Relaxed structures: Ti3As

The amount of Ge in Ti3As was varied, by putting it in place of one As atom in cells of 32 and 16 atoms. In each cell the atoms and the lattice relaxed.

Ti3As (I-4), relaxed in r2SCAN:
{"group": "I-4", "cell": {"a": 10.158, "c": 5.073}, "sites": [["As", "8g", 0.0384, 0.209, 0.2767], ["Ti", "8g", 0.0272, 0.1417, 0.7735], ["Ti", "8g", 0.081, 0.6069, 0.9665], ["Ti", "8g", 0.1817, 0.7159, 0.5063]]}

Ti3As (I-4), relaxed in PBEsol:
{"group": "I-4", "cell": {"a": 10.071, "c": 5.024}, "sites": [["As", "8g", 0.0375, 0.2098, 0.2766], ["Ti", "8g", 0.0263, 0.1411, 0.7728], ["Ti", "8g", 0.0808, 0.607, 0.9678], ["Ti", "8g", 0.1828, 0.7163, 0.5084]]}

Ti3As (I-4), relaxed in HSE06:
{"group": "I-4", "cell": {"a": 10.111, "c": 5.05}, "sites": [["As", "8g", 0.0391, 0.2089, 0.278], ["Ti", "8g", 0.0276, 0.142, 0.7747], ["Ti", "8g", 0.0806, 0.6072, 0.9639], ["Ti", "8g", 0.1809, 0.7156, 0.5046]]}

Ge substituting for As in Ti3As (I-4), 12.5% Ge, relaxed in r2SCAN:
32
Lattice="-5.0833 5.0768 2.5376 5.0877 5.0815 2.537 0.0007 0.002 -10.1532" pbc="T T T"
Ti -0.291 1.439 -9.004
Ti -1.084 4.264 -7.796
Ti 1.843 2.894 -7.648
As -0.394 2.129 -6.487
As 2.956 4.692 -6.205
Ge -2.961 5.467 -6.209
Ti -2.199 3.22 -5.033
Ti 2.2 6.934 -5.039
Ti 0.82 3.99 -4.909
Ti -0.822 6.176 -4.903
Ti -0.279 1.435 -3.929
Ti 0.278 8.724 -3.924
Ti 3.652 4.805 -3.687
Ti -3.644 5.361 -3.694
Ti -1.084 4.259 -2.704
Ti 1.094 5.899 -2.701
Ti 1.848 2.888 -2.573
Ti -1.846 7.278 -2.567
As -0.392 2.121 -1.409
As 0.398 8.036 -1.408
As 2.964 4.685 -1.132
As -2.956 5.472 -1.135
Ti -2.196 3.235 0.026
Ti 2.202 6.923 0.032
Ti 0.826 3.984 0.159
Ti -0.816 6.166 0.159
Ti 0.287 8.723 1.15
Ti 3.653 4.799 1.388
Ti -3.64 5.363 1.385
Ti 1.096 5.901 2.368
Ti -1.834 7.266 2.503
As 0.402 8.037 3.669

Ge substituting for As in Ti3As (I-4), 12.5% Ge, relaxed in PBEsol:
32
Lattice="-5.0405 5.0331 2.5151 5.0445 5.0375 2.5144 0.0007 0.0022 -10.0635" pbc="T T T"
Ti -0.279 1.425 -8.918
Ti -1.071 4.223 -7.728
Ti 1.839 2.867 -7.593
As -0.378 2.118 -6.424
As 2.923 4.665 -6.155
Ge -2.928 5.406 -6.161
Ti -2.183 3.179 -4.977
Ti 2.185 6.887 -4.982
Ti 0.816 3.959 -4.867
Ti -0.816 6.119 -4.857
Ti -0.265 1.42 -3.887
Ti 0.263 8.65 -3.884
Ti 3.624 4.774 -3.662
Ti -3.615 5.305 -3.666
Ti -1.073 4.219 -2.68
Ti 1.082 5.851 -2.677
Ti 1.844 2.859 -2.561
Ti -1.843 7.219 -2.555
As -0.376 2.111 -1.392
As 0.383 7.96 -1.391
As 2.93 4.659 -1.127
As -2.922 5.412 -1.13
Ti -2.183 3.194 0.038
Ti 2.186 6.876 0.044
Ti 0.822 3.952 0.157
Ti -0.812 6.112 0.156
Ti 0.273 8.651 1.148
Ti 3.625 4.767 1.368
Ti -3.613 5.306 1.363
Ti 1.083 5.853 2.347
Ti -1.831 7.209 2.467
As 0.385 7.959 3.642

Ge substituting for As in Ti3As (I-4), 12.5% Ge, relaxed in HSE06:
32
Lattice="-5.0594 5.0542 2.5267 5.0644 5.0589 2.5274 -0.0007 0.0021 -10.1123" pbc="T T T"
Ti -0.3 1.439 -8.968
Ti -1.085 4.246 -7.782
Ti 1.825 2.886 -7.61
As -0.399 2.118 -6.464
As 2.944 4.666 -6.177
Ge -2.952 5.449 -6.182
Ti -2.186 3.212 -5.018
Ti 2.184 6.895 -5.025
Ti 0.813 3.969 -4.873
Ti -0.817 6.152 -4.866
Ti -0.282 1.433 -3.915
Ti 0.281 8.68 -3.909
Ti 3.631 4.779 -3.671
Ti -3.623 5.342 -3.677
Ti -1.083 4.242 -2.709
Ti 1.093 5.871 -2.705
Ti 1.831 2.878 -2.557
Ti -1.83 7.243 -2.551
As -0.394 2.11 -1.406
As 0.402 8.001 -1.405
As 2.951 4.659 -1.125
As -2.943 5.453 -1.128
Ti -2.184 3.229 0.018
Ti 2.19 6.883 0.026
Ti 0.821 3.962 0.173
Ti -0.81 6.142 0.173
Ti 0.291 8.68 1.144
Ti 3.632 4.773 1.383
Ti -3.616 5.343 1.379
Ti 1.096 5.872 2.345
Ti -1.817 7.232 2.497
As 0.406 8.003 3.652

Ge substituting for As in Ti3As (I-4), 25% Ge, relaxed in r2SCAN:
16
Lattice="0.0001 0.002 -5.0862 5.0862 -5.0745 -2.5411 -5.0952 -5.0855 2.5452" pbc="T T T"
As 2.956 -5.468 -6.215
Ti 2.196 -3.226 -5.043
Ti 0.819 -6.176 -4.917
Ti -0.303 -8.72 -3.932
Ti 0.28 -1.438 -3.923
Ti 3.648 -5.358 -3.693
Ti -1.091 -5.9 -2.723
Ti 1.091 -4.256 -2.71
Ti 1.835 -7.263 -2.576
Ti -1.843 -2.889 -2.573
As -0.402 -8.036 -1.41
As 0.398 -2.121 -1.403
Ge -2.972 -4.692 -1.137
Ti -2.208 -6.938 0.04
Ti -0.83 -3.99 0.176
Ti -3.646 -4.793 1.382

Ge substituting for As in Ti3As (I-4), 25% Ge, relaxed in PBEsol:
16
Lattice="0.0007 0.0018 -5.037 5.0434 -5.0293 -2.5174 -5.0531 -5.0409 2.5209" pbc="T T T"
As 2.922 -5.41 -6.155
Ti 2.183 -3.186 -4.984
Ti 0.809 -6.121 -4.876
Ti -0.292 -8.65 -3.893
Ti 0.266 -1.419 -3.885
Ti 3.625 -5.302 -3.659
Ti -1.081 -5.846 -2.693
Ti 1.081 -4.221 -2.678
Ti 1.828 -7.201 -2.561
Ti -1.838 -2.858 -2.558
As -0.391 -7.957 -1.397
As 0.387 -2.109 -1.391
Ge -2.938 -4.661 -1.125
Ti -2.195 -6.891 0.052
Ti -0.817 -3.953 0.168
Ti -3.624 -4.76 1.368

Ge substituting for As in Ti3As (I-4), 25% Ge, relaxed in HSE06:
16
Lattice="-0.0007 0.0011 -5.0661 5.0629 -5.0533 -2.5312 -5.0728 -5.0643 2.5335" pbc="T T T"
As 2.943 -5.455 -6.183
Ti 2.182 -3.225 -5.028
Ti 0.806 -6.159 -4.887
Ti -0.317 -8.681 -3.922
Ti 0.287 -1.435 -3.912
Ti 3.631 -5.344 -3.674
Ti -1.093 -5.87 -2.729
Ti 1.094 -4.247 -2.711
Ti 1.815 -7.226 -2.56
Ti -1.825 -2.88 -2.56
As -0.41 -8.006 -1.413
As 0.406 -2.111 -1.404
Ge -2.964 -4.661 -1.128
Ti -2.194 -6.899 0.032
Ti -0.821 -3.967 0.19
Ti -3.625 -4.765 1.379
